Relaxed structures: CdZnW2O8

In CdZnW2O8, every Zn atom was replaced by Mg, Cu or Sn. Each began in the structure of CdZnW2O8, and the atoms and the lattice relaxed within its symmetry.

CdSnW2O8 (P2), held on the lattice of CdZnW2O8, relaxed in PBE (VASP):
{"group": "P2", "cell": {"a": 4.91, "b": 5.973, "c": 5.05, "beta": 91.15}, "sites": [["Cd", "1c", 0.5, 0.3106, 0], ["O", "2e", 0.2077, 0.9116, 0.6984], ["O", "2e", 0.2188, 0.0869, 0.2058], ["O", "2e", 0.2383, 0.3707, 0.6455], ["O", "2e", 0.2436, 0.6271, 0.125], ["Sn", "1d", 0.5, 0.6907, 0.5], ["W", "1a", 0, 0.8306, 0], ["W", "1b", 0, 0.1754, 0.5]]}
